Relaxed structures from a DFT study of As on O's site in HfSiO4 (I41/amd)

They can include metastable forms and reference structures, such as a clean host or a free molecule. Learned potentials proposed many of the starting structures, and made any amorphous part.

A periodic cell (AsHf16O63Si16, charge +4, atomic moments summing to 0.7 μB), relaxed in r2SCAN:
96
Lattice="6.5812 -6.5812 5.9708 6.5812 6.5812 5.9708 -6.5812 -6.5812 5.9708" pbc="T T T"
O 1.186 -1.72 2.603
O -1.221 -1.319 2.708
Si 0.064 -1.646 3.763
Hf 3.364 1.607 3.766
O 3.271 -2.889 4.127
O 3.25 -0.462 4.144
O -0.078 -2.888 4.762
O 0.102 -0.457 4.853
Hf -0.021 -4.924 5.225
Si 3.259 -1.682 5.218
O -2.102 -4.953 5.638
O 4.51 -4.964 5.643
O 2.048 -4.913 5.626
O -4.568 -4.978 5.682
O 2.096 1.649 5.688
O 4.541 1.587 5.666
O 2.052 -1.698 6.313
O 4.487 -1.667 6.278
Hf 6.537 -1.616 6.641
Hf 6.703 4.711 6.628
Si -3.314 -4.968 6.735
Si 3.25 -4.915 6.699
Si 3.323 1.626 6.745
Hf -0.004 -1.665 6.759
O 0.008 -6.133 7.143
O -0.009 -3.709 7.126
O 6.662 0.379 7.138
O 6.549 -3.765 7.165
O 6.531 2.798 7.152
O -3.266 -6.195 7.798
O 3.191 -6.169 7.791
As 5.614 -6.189 7.792
O -3.281 -3.742 7.808
O 3.315 -3.74 7.815
O 3.266 0.419 7.822
O 3.364 2.849 7.824
Hf -3.282 -8.256 8.22
Hf 3.188 -8.302 8.24
Si 0.002 -4.91 8.213
Hf 3.25 -1.641 8.195
Si 6.584 1.572 8.231
O -1.225 -8.214 8.624
O 1.182 -8.228 8.639
O 7.689 -2.077 8.635
O 1.207 -1.614 8.646
O 5.332 -1.479 8.559
Si 6.9 -3.829 8.749
O -1.209 -1.613 8.657
O 5.501 -5.051 9.171
O -1.188 -4.938 9.307
O 1.211 -4.925 9.301
O 7.915 -4.9 9.333
O 5.37 1.557 9.306
O 7.791 1.605 9.303
Si -0.034 -8.209 9.71
Hf 3.21 -4.925 9.734
Si 0.007 -1.598 9.733
Si 6.468 -1.578 9.677
Hf 3.305 1.612 9.725
Hf 9.855 1.618 9.683
O 3.296 -9.439 10.118
O 3.255 -7.015 10.121
O 3.335 -2.873 10.097
O 9.94 -2.891 10.146
O 9.806 -0.47 10.119
O 3.286 -0.44 10.13
O 6.375 -3.12 10.289
O -0.026 -9.418 10.784
O -0.011 -7.007 10.782
O 0.034 -2.871 10.77
O 6.641 -0.527 10.838
O 0.025 -0.418 10.88
Hf 0.011 -11.442 11.087
Si 3.28 -8.225 11.219
Hf 0.004 -4.97 11.186
Si 3.346 -1.665 11.185
Si 9.884 -1.673 11.222
Hf 6.64 -5.065 11.299
O 4.523 -4.991 11.568
O 2.08 -4.919 11.609
O 4.579 -1.69 12.24
O 2.061 -8.244 12.302
O 4.512 -8.222 12.292
O 2.126 -1.694 12.27
O 8.639 -1.742 12.287
O 11.113 -1.629 12.324
Si 3.317 -4.969 12.68
Hf 6.58 -1.577 12.785
O 6.583 -3.701 13.029
O 6.592 -6.145 13.129
O 3.283 -6.183 13.769
O 3.319 -3.749 13.757
Hf 3.348 -8.265 14.197
Si 6.584 -4.887 14.16
O 5.379 -4.908 15.25
O 7.793 -4.862 15.253

A periodic cell (AsHf16O63Si16, charge +3), relaxed in r2SCAN:
96
Lattice="6.5812 -6.5812 5.9708 6.5812 6.5812 5.9708 -6.5812 -6.5812 5.9708" pbc="T T T"
O 1.145 -1.575 2.554
O -1.272 -1.348 2.737
Hf 3.298 1.644 3.72
Si 0.058 -1.555 3.758
O 3.274 -0.448 4.138
O 3.304 -2.891 4.156
O -0.011 -2.815 4.755
O 0.054 -0.344 4.818
Hf -0.006 -4.899 5.228
Si 3.302 -1.663 5.225
O -4.523 -4.994 5.647
O 2.146 -4.957 5.644
O -2.079 -4.915 5.634
O 4.518 1.625 5.62
O 2.088 1.654 5.649
O 4.678 -4.963 5.744
O 2.086 -1.665 6.301
O 4.524 -1.689 6.306
Hf 6.705 4.651 6.506
Si -3.291 -4.935 6.72
Si 3.353 -4.863 6.686
Hf 0.007 -1.608 6.71
Hf 6.604 -1.63 6.72
Si 3.31 1.609 6.707
O 0.018 -6.114 7.099
O 6.657 -3.767 7.081
O 0.027 -3.688 7.114
O 6.58 0.386 7.142
O 6.557 2.779 7.123
As 5.549 -6.466 7.505
O 3.718 -6.22 7.676
O -3.306 -6.149 7.802
O 3.279 -3.77 7.846
O -3.292 -3.716 7.787
O 3.328 0.407 7.792
O 3.306 2.812 7.816
Hf 3.173 -8.374 8.224
Hf -3.272 -8.214 8.216
Si 0.017 -4.91 8.19
Hf 3.302 -1.64 8.202
Si 6.585 1.582 8.229
Si 6.485 -4.592 8.439
O -1.227 -8.193 8.613
O 1.196 -8.183 8.609
O 5.39 -1.702 8.637
O -1.207 -1.619 8.604
O 1.237 -1.589 8.586
O 7.811 -1.641 8.62
O 1.253 -4.995 9.25
O -1.198 -4.939 9.274
O 7.773 -4.866 9.331
O 7.799 1.643 9.303
O 5.371 1.652 9.295
O 5.308 -4.507 9.526
Si -0.023 -8.194 9.683
Si 0.024 -1.61 9.65
Si 6.611 -1.603 9.717
Hf 3.331 1.62 9.706
Hf 9.855 1.618 9.668
Hf 3.248 -4.854 9.855
O 3.295 -9.428 10.103
O 3.24 -6.977 10.08
O 9.855 -2.873 10.091
O 3.228 -2.824 10.131
O 3.339 -0.412 10.101
O 9.939 -0.432 10.164
O 0.02 -9.42 10.743
O 0.067 -2.908 10.666
O -0.01 -7.015 10.788
O 6.682 -2.781 10.842
O 0.041 -0.431 10.786
O 6.582 -0.37 10.769
Hf 0.091 -11.42 11.029
Si 3.292 -8.186 11.18
Hf -0.024 -5.008 11.156
Si 9.89 -1.688 11.199
Si 3.331 -1.608 11.188
Hf 6.592 -4.858 11.295
O 2.04 -4.91 11.639
O 4.479 -4.953 11.687
O 4.517 -8.181 12.248
O 2.076 -8.222 12.26
O 11.102 -1.875 12.279
O 2.111 -1.617 12.26
O 4.528 -1.634 12.273
O 8.69 -1.608 12.309
Si 3.252 -4.936 12.735
Hf 6.58 -1.59 12.665
O 6.583 -6.121 13.108
O 6.586 -3.673 13.119
O 3.242 -6.151 13.808
O 3.245 -3.707 13.789
Hf 3.302 -8.239 14.173
Si 6.58 -4.907 14.165
O 7.819 -4.899 15.225
O 5.374 -4.911 15.256

A periodic cell (AsHf16O63Si16, charge +2, atomic moments summing to 0.7 μB), relaxed in r2SCAN:
96
Lattice="6.5812 -6.5812 5.9708 6.5812 6.5812 5.9708 -6.5812 -6.5812 5.9708" pbc="T T T"
O 1.183 -1.606 2.587
O -1.247 -1.72 2.693
Si 0.014 -1.632 3.728
Hf 3.288 1.633 3.728
O 3.284 -0.461 4.128
O 3.342 -2.914 4.154
O 0.067 -2.845 4.804
O -0.022 -0.383 4.77
Hf 0.007 -4.906 5.234
Si 3.307 -1.674 5.216
O -4.488 -4.987 5.627
O -2.055 -4.924 5.639
O 2.205 -4.93 5.58
O 2.07 1.626 5.649
O 4.503 1.629 5.612
O 4.76 -5.166 5.996
O 4.528 -1.682 6.295
O 2.09 -1.645 6.291
Hf 6.66 4.672 6.58
Si -3.27 -4.945 6.716
Hf 0.015 -1.627 6.701
Hf 6.603 -1.605 6.702
Si 3.295 1.617 6.705
Si 3.275 -4.94 6.768
O 0.045 -6.123 7.104
O 0.037 -3.705 7.119
O 6.723 -3.651 7.09
O 6.557 0.39 7.134
O 6.567 2.761 7.103
As 5.696 -6.285 7.3
O -3.304 -6.159 7.793
O 3.291 -6.178 7.831
O -3.298 -3.729 7.785
O 3.278 -3.725 7.809
O 3.333 0.41 7.79
O 3.287 2.821 7.801
Hf 3.251 -8.317 8.222
Hf -3.281 -8.221 8.201
Si 0.01 -4.92 8.197
Hf 3.302 -1.641 8.204
Si 6.562 1.583 8.218
Si 6.526 -4.555 8.398
O -1.223 -8.194 8.602
O 1.212 -8.218 8.609
O 5.388 -1.678 8.639
O -1.209 -1.64 8.609
O 1.233 -1.611 8.586
O 7.817 -1.614 8.63
O 1.218 -4.955 9.283
O -1.217 -4.95 9.262
O 7.785 -4.854 9.334
O 7.787 1.629 9.276
O 5.368 1.654 9.3
O 5.332 -4.501 9.485
Hf 9.817 1.613 9.605
Si -0.011 -8.206 9.67
Si 0.022 -1.625 9.661
Si 6.609 -1.602 9.718
Hf 3.328 1.626 9.684
Hf 3.259 -4.911 9.779
O 3.252 -9.462 10.119
O 3.318 -7.012 10.111
O 9.845 -2.874 10.08
O 3.233 -2.847 10.118
O 3.322 -0.421 10.105
O 9.927 -0.426 10.139
O -0.001 -9.43 10.737
O 0.041 -2.9 10.698
O -0.001 -7.015 10.768
O 6.673 -2.789 10.837
O 0.051 -0.425 10.764
O 6.587 -0.373 10.775
Hf 0.145 -11.431 11.055
Hf -0.023 -4.991 11.15
Si 3.304 -8.228 11.189
Si 9.874 -1.68 11.181
Si 3.314 -1.633 11.182
Hf 6.571 -4.888 11.266
O 4.48 -4.96 11.649
O 2.042 -4.948 11.609
O 11.092 -1.823 12.245
O 4.523 -8.254 12.262
O 2.083 -8.212 12.262
O 2.095 -1.644 12.259
O 4.52 -1.641 12.266
O 8.676 -1.626 12.285
Si 3.254 -4.951 12.69
Hf 6.595 -1.612 12.673
O 6.549 -6.143 13.104
O 6.549 -3.697 13.116
O 3.257 -6.162 13.773
O 3.242 -3.727 13.76
Hf 3.304 -8.252 14.166
Si 6.548 -4.928 14.169
O 7.804 -4.923 15.214
O 5.359 -4.922 15.298

A periodic cell (AsHf16O63Si16, charge -1), relaxed in r2SCAN:
96
Lattice="6.5812 -6.5812 5.9708 6.5812 6.5812 5.9708 -6.5812 -6.5812 5.9708" pbc="T T T"
O 1.223 -1.774 2.646
O -1.281 -1.972 2.763
Si -0.011 -1.666 3.705
Hf 3.288 1.667 3.749
O 3.281 -2.82 4.111
O 3.287 -0.402 4.148
O -0.011 -0.395 4.741
O 0.053 -2.842 4.851
Si 3.301 -1.629 5.215
Hf -0.016 -4.901 5.253
O 4.411 -4.743 5.531
O -4.53 -4.923 5.616
O 4.52 1.651 5.645
O -2.1 -4.925 5.66
O 2.036 -4.909 5.658
O 2.09 1.644 5.681
O 2.091 -1.626 6.293
O 4.52 -1.633 6.294
Hf 6.669 4.692 6.617
Si -3.339 -4.925 6.72
Si 3.283 -4.913 6.706
Hf 0.012 -1.641 6.68
Hf 6.597 -1.606 6.702
Si 3.31 1.641 6.737
O -0.012 -6.139 7.146
O -0.016 -3.709 7.142
O 6.564 0.396 7.147
O 6.593 2.746 7.112
O 6.71 -3.521 7.222
As 6.007 -6.267 7.26
O -3.346 -6.14 7.806
O 3.164 -6.138 7.784
O -3.321 -3.701 7.785
O 3.32 -3.714 7.804
O 3.332 0.415 7.798
O 3.268 2.84 7.829
Hf -3.303 -8.222 8.213
Hf 3.329 -8.244 8.202
Si 0.001 -4.923 8.217
Hf 3.309 -1.642 8.208
Si 6.565 1.588 8.241
Si 6.587 -4.628 8.389
O -1.219 -8.22 8.623
O 1.229 -8.232 8.616
O -1.213 -1.666 8.587
O 1.236 -1.679 8.566
O 5.37 -1.607 8.668
O 7.828 -1.544 8.671
O -1.224 -4.939 9.284
O 1.218 -4.927 9.293
O 5.349 1.638 9.309
O 7.782 1.633 9.304
O 7.83 -4.72 9.43
O 5.374 -4.527 9.5
Si 0.022 -1.664 9.642
Si 0.009 -8.233 9.685
Hf 3.306 -4.914 9.713
Si 6.601 -1.584 9.732
Hf 3.272 1.66 9.716
Hf 9.851 1.674 9.707
O 3.21 -9.443 10.144
O 3.351 -6.996 10.095
O 3.26 -2.849 10.12
O 9.87 -2.847 10.082
O 3.29 -0.418 10.119
O 9.936 -0.411 10.159
O 0.008 -6.999 10.748
O 0.03 -2.919 10.694
O 0.053 -0.455 10.689
O 0.006 -9.422 10.782
O 6.57 -0.367 10.805
O 6.653 -2.766 10.856
Hf -0.027 -11.505 11.129
Si 3.297 -8.205 11.187
Hf 0.004 -4.977 11.172
Hf 6.584 -4.879 11.247
Si 9.893 -1.665 11.197
Si 3.324 -1.636 11.189
O 2.072 -4.954 11.604
O 4.501 -4.963 11.662
O 2.085 -8.151 12.271
O 4.518 -8.225 12.256
O 11.092 -1.868 12.259
O 2.112 -1.676 12.265
O 4.529 -1.627 12.274
O 8.676 -1.622 12.275
Si 3.274 -4.947 12.706
Hf 6.609 -1.617 12.699
O 6.583 -6.16 13.087
O 6.578 -3.713 13.113
O 3.267 -6.151 13.793
O 3.267 -3.717 13.766
Hf 3.292 -8.215 14.18
Si 6.58 -4.949 14.169
O 7.812 -4.962 15.216
O 5.354 -4.942 15.226

A periodic cell (AsHf16O63Si16, charge -1), relaxed in r2SCAN:
96
Lattice="6.5812 -6.5812 5.9708 6.5812 6.5812 5.9708 -6.5812 -6.5812 5.9708" pbc="T T T"
As 0.436 0.286 1.339
O -1.254 -1.844 2.669
O 1.259 -2.012 2.768
Si -0.013 -1.704 3.712
Hf 3.252 1.637 3.751
O 3.207 -0.449 4.135
O 3.349 -2.893 4.181
O -0.01 -0.423 4.738
O -0.072 -2.866 4.881
Si 3.264 -1.659 5.226
Hf -0.012 -4.93 5.262
O 4.493 -4.949 5.624
O -4.448 -4.811 5.552
O 4.487 1.598 5.645
O 2.066 -4.958 5.672
O -2.067 -4.948 5.66
O 2.06 1.583 5.695
O 2.046 -1.676 6.297
O 4.474 -1.607 6.311
Hf 6.49 4.647 6.61
Si -3.311 -4.951 6.717
Si 3.305 -4.959 6.729
Hf -0.033 -1.668 6.69
Hf 6.546 -1.634 6.705
Si 3.284 1.601 6.745
O 6.553 2.704 7.108
O -0.016 -6.165 7.15
O -0.016 -3.736 7.161
O 6.46 -3.568 7.19
O 6.568 0.359 7.167
O -3.226 -6.168 7.803
O 3.324 -6.169 7.818
O -3.337 -3.743 7.81
O 3.288 -3.737 7.798
O 3.297 0.395 7.829
O 3.275 2.829 7.807
Hf -3.353 -8.278 8.212
Hf 3.287 -8.257 8.222
Si -0.025 -4.957 8.228
Hf 3.266 -1.669 8.223
Si 6.572 1.56 8.253
Si 6.548 -4.623 8.412
O -1.25 -8.251 8.626
O 1.196 -8.24 8.63
O -1.255 -1.692 8.581
O 1.191 -1.687 8.595
O 7.768 -1.65 8.678
O 5.319 -1.612 8.68
O -1.242 -4.97 9.302
O 1.2 -4.979 9.294
O 5.353 1.615 9.313
O 7.786 1.612 9.319
O 5.311 -4.687 9.454
O 7.768 -4.533 9.507
Si -0.028 -8.262 9.693
Hf 3.272 -4.948 9.73
Si -0.038 -1.696 9.651
Si 6.541 -1.614 9.746
Hf 3.28 1.635 9.72
Hf 9.866 1.627 9.728
O 3.258 -9.443 10.105
O 3.286 -7.022 10.121
O 3.256 -2.883 10.101
O 9.885 -2.879 10.126
O 9.851 -0.45 10.134
O 3.221 -0.451 10.162
O -0.048 -2.961 10.691
O -0.058 -0.497 10.712
O -0.024 -9.453 10.781
O -0.03 -7.035 10.766
O 6.561 -0.393 10.81
O 6.504 -2.785 10.883
Hf -0.001 -11.537 11.154
Si 3.26 -8.242 11.197
Hf -0.024 -5.014 11.181
Si 3.253 -1.696 11.208
Si 9.825 -1.67 11.201
Hf 6.555 -4.901 11.262
O 2.043 -4.972 11.624
O 4.469 -4.989 11.661
O 2.042 -8.236 12.275
O 4.469 -8.24 12.275
O 2.054 -1.871 12.272
O 4.468 -1.652 12.287
O 8.618 -1.654 12.283
O 11.033 -1.727 12.277
Si 3.25 -4.979 12.719
Hf 6.539 -1.642 12.711
O 6.558 -6.186 13.091
O 6.56 -3.743 13.129
O 3.224 -6.197 13.788
O 3.297 -3.774 13.803
Hf 3.25 -8.253 14.191
Si 6.559 -4.982 14.184
O 5.329 -5 15.231
O 7.79 -4.985 15.234

A periodic cell (AsHf42O167Si42, charge +1), relaxed in r2SCAN:
252
Lattice="-13.1625 0 5.9708 -6.5812 -13.1625 0 3.2906 3.2906 14.927" pbc="T T T"
O -4.508 -8.196 0.335
Si -3.292 -4.986 0.736
O -6.496 -10.131 1.202
As -7.322 -12.842 1.283
O -9.252 -12.75 1.593
O -3.282 -6.185 1.827
O -3.325 -3.78 1.836
Si -6.583 -4.899 2.249
Hf -3.274 -1.779 2.228
Si -6.64 -11.135 2.444
O -5.345 -1.619 2.647
O -7.806 -8.199 2.687
O -5.363 -8.154 2.68
O -1.275 -1.951 2.723
O -11.895 -11.579 3.286
O -7.804 -4.905 3.32
O -5.37 -4.932 3.327
O -5.372 -11.367 3.402
O -7.84 -11.102 3.53
Hf -9.872 -4.929 3.727
Si -6.569 -1.639 3.725
Si -6.578 -8.17 3.761
Hf -3.305 -4.962 3.753
Hf -9.877 -11.436 3.857
O -9.877 -6.992 4.148
O -9.865 -2.863 4.139
O -3.257 -0.409 4.064
O -9.938 -9.406 4.179
O -3.285 -7.017 4.157
O -3.359 -2.866 4.15
O -0.042 -0.409 4.743
O -13.148 -9.495 4.8
O -13.168 -7.073 4.805
O -6.602 -6.959 4.834
O -6.569 -2.85 4.809
O -6.587 -0.427 4.808
O -6.522 -9.367 4.876
Hf -13.2 -11.546 5.244
Hf -13.166 -5.048 5.189
Hf -6.589 -4.916 5.237
Si -9.854 -1.647 5.215
Si -3.297 -1.611 5.191
Hf -6.577 -11.483 5.302
Si -9.888 -8.187 5.25
O -15.288 -11.533 5.643
O -11.099 -4.961 5.634
O -8.666 -4.922 5.642
O -4.514 -4.943 5.642
O -2.081 -4.922 5.637
O -17.753 -11.562 5.669
O -11.107 -11.512 5.661
O -8.684 -11.531 5.708
O -15.239 -8.265 6.299
O -11.1 -8.211 6.328
O -8.664 -8.215 6.314
O -4.498 -8.208 6.321
O -11.081 -1.675 6.287
O -8.653 -1.637 6.307
O -4.507 -1.589 6.282
O -2.08 -1.625 6.273
Hf -13.103 -1.984 6.634
Si -16.513 -11.529 6.723
Hf -13.172 -8.291 6.725
Hf -6.579 -8.203 6.733
Si -9.883 -4.941 6.719
Si -3.295 -4.929 6.718
Hf -6.577 -1.65 6.717
Si -9.906 -11.517 6.769
O -13.18 -10.339 7.135
O -13.179 -6.267 7.145
O -6.59 -6.141 7.143
O -13.164 -3.906 7.109
O -6.582 -3.712 7.133
O -6.602 0.414 7.136
O -0.002 0.425 7.131
O -6.586 -10.303 7.151
O -16.485 -10.309 7.799
O -9.9 -10.295 7.829
O -9.877 -6.153 7.804
O -3.286 -6.143 7.795
O -9.896 -3.723 7.796
O -3.302 -3.708 7.79
O -9.936 0.422 7.809
O -3.325 0.429 7.831
Si -13.175 -11.543 8.227
Hf -16.46 -8.242 8.219
Hf -9.878 -8.223 8.23
Hf -3.284 -8.227 8.196
Si -13.176 -5.075 8.238
Si -6.587 -4.926 8.217
Hf -9.879 -1.654 8.219
Hf -3.295 -1.64 8.206
Si -0.004 1.634 8.224
O -14.388 -8.269 8.634
O -11.951 -8.264 8.641
O -7.801 -8.233 8.625
O -5.362 -8.229 8.626
O -11.976 -1.72 8.583
O -7.808 -1.648 8.628
O -5.371 -1.648 8.615
O -1.224 -1.649 8.609
O -14.396 -11.532 9.294
O -11.959 -11.527 9.303
O -14.392 -4.992 9.302
O -11.955 -4.993 9.298
O -7.806 -4.922 9.291
O -5.369 -4.93 9.291
O -1.221 1.633 9.297
O 1.217 1.634 9.293
Hf -16.455 -11.517 9.722
Si -13.171 -8.252 9.713
Si -6.582 -8.234 9.698
Hf -9.877 -4.938 9.708
Hf -3.294 -4.929 9.693
Si -13.181 -1.686 9.689
Si -0.007 -1.655 9.691
Si -6.585 -1.646 9.7
Hf -3.294 1.648 9.726
O -16.454 -9.449 10.13
O -9.865 -9.442 10.135
O -9.866 -7.011 10.126
O -3.28 -7.008 10.088
O -9.888 -2.863 10.115
O -3.299 -2.855 10.11
O -9.901 -0.434 10.111
O -3.288 -0.424 10.121
O -13.169 -9.461 10.798
O -6.585 -9.448 10.783
O -13.17 -7.029 10.788
O -6.59 -7.013 10.774
O -13.108 -2.865 10.817
O -6.583 -2.858 10.783
O -6.584 -0.43 10.779
O 0.001 -0.44 10.772
Si -3.273 -8.234 11.145
Si -16.452 -8.231 11.205
Si -9.872 -8.224 11.209
Hf -13.165 -4.947 11.21
Hf -6.592 -4.925 11.191
Si -9.884 -1.646 11.196
Si -3.295 -1.642 11.193
Hf -6.579 1.637 11.207
Hf 0.012 1.633 11.192
O -17.666 -11.538 11.634
O -15.234 -11.53 11.611
O -11.094 -4.949 11.613
O -8.667 -4.925 11.598
O -4.514 -4.922 11.601
O -2.078 -4.911 11.593
O -4.498 1.645 11.617
O -2.061 1.668 11.616
O -4.501 -8.228 12.21
O -15.233 -8.235 12.281
O -11.087 -8.225 12.285
O -8.657 -8.224 12.297
O -11.094 -1.631 12.279
O -8.661 -1.646 12.268
O -4.509 -1.628 12.275
O -2.077 -1.645 12.271
Hf -6.594 -8.208 12.646
Hf -13.161 -8.232 12.691
Si -9.873 -4.943 12.686
Si -3.292 -4.891 12.67
Hf -13.168 -1.656 12.677
Hf -0.009 -1.662 12.672
Hf -6.585 -1.642 12.683
Si -9.86 1.634 12.699
Si -3.277 1.659 12.691
O -13.15 -10.304 13.105
O -6.505 -10.292 13.134
O -13.166 -6.156 13.099
O -6.647 -6.121 13.063
O -13.172 -3.723 13.109
O -6.574 -3.704 13.106
O -6.575 0.427 13.098
O -0.04 0.419 13.072
O -16.446 -10.307 13.765
O -9.864 -10.293 13.775
O -9.86 -6.158 13.77
O -3.276 -6.097 13.752
O -9.874 -3.727 13.763
O -3.297 -3.678 13.755
O -9.857 0.42 13.779
O -3.264 0.446 13.772
Hf -3.325 -8.149 14.039
Hf -9.876 -8.228 14.196
Si -13.167 -4.942 14.182
Si -6.588 -4.929 14.173
Hf -9.877 -1.656 14.178
Hf -3.294 -1.615 14.175
Si -6.569 1.641 14.179
Si 0.022 1.616 14.169
O -5.4 -7.926 14.445
O -14.371 -8.23 14.592
O -11.938 -8.225 14.596
O -11.951 -1.656 14.586
O -7.799 -1.653 14.59
O -1.217 -1.662 14.587
O -5.362 -1.628 14.594
O -7.794 -8.302 14.655
O 1.243 1.416 15.226
O -14.382 -4.944 15.26
O -11.948 -4.947 15.259
O -7.794 -4.946 15.267
O -5.371 -4.943 15.26
O -7.785 1.64 15.253
O -5.352 1.638 15.258
O -1.173 1.69 15.281
Si -6.507 -8.131 15.607
Si -13.156 -8.23 15.671
Hf -9.876 -4.947 15.665
Hf -3.286 -4.847 15.659
Si -6.582 -1.645 15.667
Hf -9.861 1.626 15.662
Hf -3.282 1.66 15.67
O -16.438 -9.458 16.06
O -9.889 -9.447 16.093
O -9.861 -7.019 16.096
O -9.878 -2.885 16.074
O -3.303 -2.815 16.088
O -9.873 -0.454 16.084
O -3.27 -0.398 16.092
O -13.173 -2.871 16.744
O -6.573 -2.866 16.746
O -13.145 -9.447 16.75
O -13.151 -7.018 16.756
O -6.599 -7.049 16.799
O -6.587 -0.435 16.752
Si -9.855 -8.236 17.174
Hf -13.168 -4.943 17.161
Hf -6.585 -4.916 17.172
Si -9.874 -1.674 17.155
Hf -6.572 1.638 17.152
O -8.639 1.607 17.542
O -11.093 -4.972 17.577
O -8.655 -4.953 17.572
O -11.076 1.608 17.565
O -4.495 1.644 17.575
O -15.221 -8.224 18.197
O -11.091 -1.692 18.237
O -8.656 -1.704 18.233
O -11.069 -8.229 18.262
Hf -13.161 -8.238 18.647
Si -9.873 -4.99 18.646
Si -9.846 1.616 18.628
O -13.192 -6.174 19.08
O -13.158 -3.738 19.062
O -6.578 2.858 19.064
O -9.828 0.341 19.668
O -9.821 2.826 19.688
Si -13.168 -4.949 20.151
O -11.945 -1.681 20.558
